Relaxed structures: Ni5Ga2Sb

Films of Ni5Ga2Sb with (100) faces were cut to different thicknesses. Each has the bulk's composition, and bare surfaces. Indices refer to the conventional cell of the ordered crystal (I4/mmm). The in-plane lattice was held at the bulk's, and all atoms relaxed.

Ni5Ga2Sb (I4/mmm), relaxed in r2SCAN+rVV10:
{"group": "I4/mmm", "cell": {"a": 3.728, "c": 13.991}, "sites": [["Ga", "4e", 0, 0, 0.245], ["Ni", "2a", 0, 0, 0], ["Ni", "8g", 0, 0.5, 0.1316], ["Sb", "2b", 0, 0, 0.5]]}

The (100) surface of Ni5Ga2Sb (I4/mmm), 3.7 Å film, relaxed in r2SCAN:
16
Lattice="3.7413 0 0 0 14.041 0 0 0 14.8658" pbc="T T F"
Sb 1.871 0 6.11
Ga 1.871 3.768 6.253
Ga 1.871 10.273 6.253
Ni 0 2.229 6.429
Ni 0 11.812 6.429
Ni 0 5.129 6.927
Ni 0 8.912 6.927
Ni 1.871 7.021 7.178
Ni 0 0 7.688
Ni 1.871 1.892 7.939
Ni 1.871 12.149 7.939
Ni 1.871 4.791 8.437
Ni 1.871 9.25 8.437
Ga 0 3.253 8.613
Ga 0 10.788 8.613
Sb 0 7.021 8.756

The (100) surface of Ni5Ga2Sb (I4/mmm), 3.7 Å film, relaxed in PBEsol:
16
Lattice="3.7312 0 0 0 13.9945 0 0 0 14.8658" pbc="T T F"
Sb 1.866 0 6.149
Ga 1.866 3.72 6.244
Ga 1.866 10.274 6.244
Ni 0 2.182 6.465
Ni 0 11.813 6.465
Ni 0 5.112 6.888
Ni 0 8.883 6.888
Ni 1.866 6.997 7.12
Ni 0 0 7.745
Ni 1.866 1.886 7.978
Ni 1.866 12.109 7.978
Ni 1.866 4.816 8.401
Ni 1.866 9.179 8.401
Ga 0 3.277 8.622
Ga 0 10.718 8.622
Sb 0 6.997 8.717

The (100) surface of Ni5Ga2Sb (I4/mmm), 3.7 Å film, relaxed in r2SCAN+rVV10:
16
Lattice="3.7278 0 0 0 13.9904 0 0 0 14.8658" pbc="T T F"
Sb 1.864 0 6.117
Ga 1.864 3.751 6.253
Ga 1.864 10.24 6.253
Ni 0 2.21 6.432
Ni 0 11.78 6.432
Ni 0 5.113 6.916
Ni 0 8.877 6.916
Ni 1.864 6.995 7.16
Ni 0 0 7.706
Ni 1.864 1.882 7.95
Ni 1.864 12.108 7.95
Ni 1.864 4.785 8.434
Ni 1.864 9.206 8.434
Ga 0 3.245 8.613
Ga 0 10.746 8.613
Sb 0 6.995 8.749

The (100) surface of Ni5Ga2Sb (I4/mmm), 5.6 Å film, relaxed in r2SCAN:
24
Lattice="3.7413 0 0 0 14.041 0 0 0 16.7314" pbc="T T F"
Ga 1.871 3.566 6.268
Ga 1.871 10.475 6.268
Sb 1.871 0 6.453
Ni 0 1.886 6.568
Ni 0 12.155 6.568
Ni 0 5.039 6.663
Ni 1.871 7.021 6.746
Ni 0 9.002 6.663
Ni 0 0 8.366
Ni 1.871 1.823 8.366
Ga 0 3.383 8.366
Ni 1.871 5.011 8.366
Sb 0 7.021 8.366
Ni 1.871 9.03 8.366
Ga 0 10.658 8.366
Ni 1.871 12.218 8.366
Ni 1.871 7.021 9.985
Ni 0 5.039 10.068
Ni 0 9.002 10.068
Ni 0 1.886 10.164
Ni 0 12.155 10.164
Sb 1.871 0 10.279
Ga 1.871 3.566 10.463
Ga 1.871 10.475 10.463

The (100) surface of Ni5Ga2Sb (I4/mmm), 5.6 Å film, relaxed in PBEsol:
24
Lattice="3.7312 0 0 0 13.9945 0 0 0 16.7314" pbc="T T F"
Ga 1.866 3.548 6.261
Ga 1.866 10.447 6.261
Sb 1.866 0 6.446
Ni 0 1.867 6.585
Ni 0 12.127 6.585
Ni 0 5.039 6.662
Ni 1.866 6.997 6.739
Ni 0 8.956 6.662
Ni 0 0 8.366
Ni 1.866 1.809 8.366
Ga 0 3.383 8.366
Ni 1.866 4.999 8.366
Sb 0 6.997 8.366
Ni 1.866 8.995 8.366
Ga 0 10.611 8.366
Ni 1.866 12.185 8.366
Ni 1.866 6.997 9.992
Ni 0 1.867 10.146
Ni 0 5.039 10.069
Ni 0 8.956 10.069
Ni 0 12.127 10.146
Sb 1.866 0 10.286
Ga 1.866 3.548 10.47
Ga 1.866 10.447 10.47

The (100) surface of Ni5Ga2Sb (I4/mmm), 5.6 Å film, relaxed in r2SCAN+rVV10:
24
Lattice="3.7278 0 0 0 13.9904 0 0 0 16.7314" pbc="T T F"
Ga 1.864 3.552 6.269
Ga 1.864 10.438 6.269
Sb 1.864 0 6.452
Ni 0 1.875 6.571
Ni 0 12.115 6.571
Ni 0 5.029 6.662
Ni 1.864 6.995 6.739
Ni 0 8.962 6.662
Ni 0 0 8.366
Ni 1.864 1.817 8.366
Ga 0 3.374 8.366
Ni 1.864 4.996 8.366
Sb 0 6.995 8.366
Ni 1.864 8.994 8.366
Ga 0 10.616 8.366
Ni 1.864 12.173 8.366
Ni 1.864 6.995 9.992
Ni 0 5.029 10.069
Ni 0 8.962 10.069
Ni 0 1.875 10.16
Ni 0 12.115 10.16
Sb 1.864 0 10.28
Ga 1.864 3.552 10.462
Ga 1.864 10.438 10.462

The (100) surface of Ni5Ga2Sb (I4/mmm), 7.5 Å film, relaxed in r2SCAN:
32
Lattice="3.7413 0 0 0 14.041 0 0 0 18.597" pbc="T T F"
Ga 1.871 3.481 6.258
Ga 1.871 10.56 6.258
Sb 1.871 0 6.489
Ni 0 1.851 6.634
Ni 0 4.941 6.6
Ni 1.871 7.021 6.612
Ni 0 9.1 6.6
Ni 0 12.19 6.634
Sb 0 7.021 8.217
Ni 1.871 5.119 8.301
Ni 1.871 8.922 8.301
Ni 0 0 8.409
Ga 0 3.399 8.387
Ga 0 10.642 8.387
Ni 1.871 1.778 8.473
Ni 1.871 12.263 8.473
Ni 0 5.243 10.124
Ni 0 8.798 10.124
Ga 1.871 3.621 10.21
Ni 1.871 7.021 10.188
Ga 1.871 10.42 10.21
Ni 0 1.901 10.296
Ni 0 12.14 10.296
Sb 1.871 0 10.38
Ni 0 0 11.985
Ni 1.871 2.08 11.997
Ni 1.871 5.169 11.963
Ni 1.871 8.872 11.963
Ni 1.871 11.962 11.997
Sb 0 7.021 12.108
Ga 0 3.54 12.339
Ga 0 10.502 12.339

The (100) surface of Ni5Ga2Sb (I4/mmm), 7.5 Å film, relaxed in PBEsol:
32
Lattice="3.7312 0 0 0 13.9945 0 0 0 18.597" pbc="T T F"
Ga 1.866 3.476 6.257
Ga 1.866 10.518 6.257
Sb 1.866 0 6.483
Ni 0 1.843 6.642
Ni 0 4.957 6.61
Ni 1.866 6.997 6.624
Ni 0 9.038 6.61
Ni 0 12.152 6.642
Sb 0 6.997 8.245
Ni 1.866 5.103 8.312
Ni 1.866 8.891 8.312
Ni 0 0 8.405
Ga 0 3.399 8.383
Ga 0 10.596 8.383
Ni 1.866 1.776 8.462
Ni 1.866 12.219 8.462
Ni 0 5.222 10.135
Ni 0 8.773 10.135
Ga 1.866 3.598 10.214
Ni 1.866 6.997 10.192
Ga 1.866 10.396 10.214
Ni 0 1.894 10.285
Ni 0 12.101 10.285
Sb 1.866 0 10.352
Ni 0 0 11.973
Ni 1.866 2.041 11.987
Ni 1.866 5.154 11.955
Ni 1.866 8.84 11.955
Ni 1.866 11.954 11.987
Sb 0 6.997 12.114
Ga 0 3.521 12.34
Ga 0 10.473 12.34

The (100) surface of Ni5Ga2Sb (I4/mmm), 7.5 Å film, relaxed in r2SCAN+rVV10:
32
Lattice="3.7278 0 0 0 13.9904 0 0 0 18.597" pbc="T T F"
Ga 1.864 3.478 6.263
Ga 1.864 10.512 6.263
Sb 1.864 0 6.483
Ni 0 1.845 6.636
Ni 0 4.943 6.606
Ni 1.864 6.995 6.618
Ni 0 9.047 6.606
Ni 0 12.145 6.636
Sb 0 6.995 8.235
Ni 1.864 5.102 8.312
Ni 1.864 8.888 8.312
Ni 0 0 8.407
Ga 0 3.394 8.384
Ga 0 10.597 8.384
Ni 1.864 1.776 8.465
Ni 1.864 12.215 8.465
Ni 0 5.219 10.132
Ni 0 8.771 10.132
Ga 1.864 3.602 10.213
Ni 1.864 6.995 10.19
Ga 1.864 10.389 10.213
Ni 0 1.893 10.285
Ni 0 12.097 10.285
Sb 1.864 0 10.362
Ni 0 0 11.979
Ni 1.864 2.052 11.991
Ni 1.864 5.15 11.961
Ni 1.864 8.84 11.961
Ni 1.864 11.939 11.991
Sb 0 6.995 12.114
Ga 0 3.517 12.334
Ga 0 10.473 12.334

The (100) surface of Ni5Ga2Sb (I4/mmm), 9.3 Å film, relaxed in r2SCAN:
40
Lattice="3.7413 0 0 0 14.041 0 0 0 20.4626" pbc="T T F"
Ga 1.871 3.552 6.253
Ga 1.871 10.489 6.253
Sb 1.871 0 6.382
Ni 0 1.944 6.578
Ni 0 12.097 6.578
Ni 0 4.99 6.653
Ni 1.871 7.021 6.693
Ni 0 9.051 6.653
Ni 0 0 8.238
Sb 0 7.021 8.299
Ni 1.871 1.813 8.392
Ga 0 3.405 8.397
Ni 1.871 5.105 8.394
Ni 1.871 8.936 8.394
Ga 0 10.636 8.397
Ni 1.871 12.228 8.392
Sb 1.871 0 10.231
Ni 0 1.771 10.231
Ga 1.871 3.537 10.231
Ni 0 5.212 10.231
Ni 1.871 7.021 10.231
Ni 0 8.829 10.231
Ga 1.871 10.505 10.231
Ni 0 12.27 10.231
Ni 1.871 1.813 12.071
Ga 0 3.405 12.066
Ni 1.871 5.105 12.068
Ni 1.871 8.936 12.068
Ga 0 10.636 12.066
Ni 1.871 12.228 12.071
Ni 0 0 12.225
Sb 0 7.021 12.163
Ni 0 4.99 13.81
Ni 1.871 7.021 13.77
Ni 0 9.051 13.81
Ni 0 1.944 13.885
Ni 0 12.097 13.885
Sb 1.871 0 14.08
Ga 1.871 3.552 14.209
Ga 1.871 10.489 14.209

The (100) surface of Ni5Ga2Sb (I4/mmm), 9.3 Å film, relaxed in PBEsol:
40
Lattice="3.7312 0 0 0 13.9945 0 0 0 20.4626" pbc="T T F"
Ga 1.866 3.537 6.255
Ga 1.866 10.458 6.255
Sb 1.866 0 6.389
Ni 0 1.926 6.596
Ni 0 12.068 6.596
Ni 0 4.994 6.659
Ni 1.866 6.997 6.694
Ni 0 9 6.659
Ni 0 0 8.253
Sb 0 6.997 8.313
Ni 1.866 1.805 8.396
Ga 0 3.402 8.397
Ni 1.866 5.092 8.399
Ni 1.866 8.902 8.399
Ga 0 10.592 8.397
Ni 1.866 12.19 8.396
Sb 1.866 0 10.231
Ni 0 1.77 10.231
Ga 1.866 3.524 10.231
Ni 0 5.196 10.231
Ni 1.866 6.997 10.231
Ni 0 8.799 10.231
Ga 1.866 10.471 10.231
Ni 0 12.225 10.231
Ni 1.866 1.805 12.067
Ga 0 3.402 12.065
Ni 1.866 5.092 12.064
Sb 0 6.997 12.15
Ni 1.866 8.902 12.064
Ga 0 10.592 12.065
Ni 1.866 12.19 12.067
Ni 0 0 12.21
Ni 0 4.994 13.803
Ni 1.866 6.997 13.769
Ni 0 9 13.803
Ni 0 1.926 13.867
Ni 0 12.068 13.867
Sb 1.866 0 14.073
Ga 1.866 3.537 14.208
Ga 1.866 10.458 14.208

The (100) surface of Ni5Ga2Sb (I4/mmm), 9.3 Å film, relaxed in r2SCAN+rVV10:
40
Lattice="3.7278 0 0 0 13.9904 0 0 0 20.4626" pbc="T T F"
Ga 1.864 3.542 6.262
Ga 1.864 10.449 6.262
Sb 1.864 0 6.395
Ni 0 1.926 6.588
Ni 0 12.065 6.588
Ni 0 4.984 6.657
Ni 1.864 6.995 6.692
Ni 0 9.006 6.657
Ni 0 0 8.258
Sb 0 6.995 8.308
Ni 1.864 1.809 8.396
Ga 0 3.398 8.397
Ni 1.864 5.089 8.4
Ni 1.864 8.901 8.4
Ga 0 10.593 8.397
Ni 1.864 12.182 8.396
Sb 1.864 0 10.231
Ni 0 1.771 10.231
Ga 1.864 3.525 10.231
Ni 0 5.193 10.231
Ni 1.864 6.995 10.231
Ni 0 8.797 10.231
Ga 1.864 10.466 10.231
Ni 0 12.22 10.231
Ni 1.864 1.809 12.066
Ga 0 3.398 12.066
Ni 1.864 5.089 12.062
Ni 1.864 8.901 12.062
Ga 0 10.593 12.066
Ni 1.864 12.182 12.066
Ni 0 0 12.204
Sb 0 6.995 12.155
Ni 0 4.984 13.806
Ni 1.864 6.995 13.771
Ni 0 9.006 13.806
Ni 0 1.926 13.875
Ni 0 12.065 13.875
Sb 1.864 0 14.068
Ga 1.864 3.542 14.201
Ga 1.864 10.449 14.201
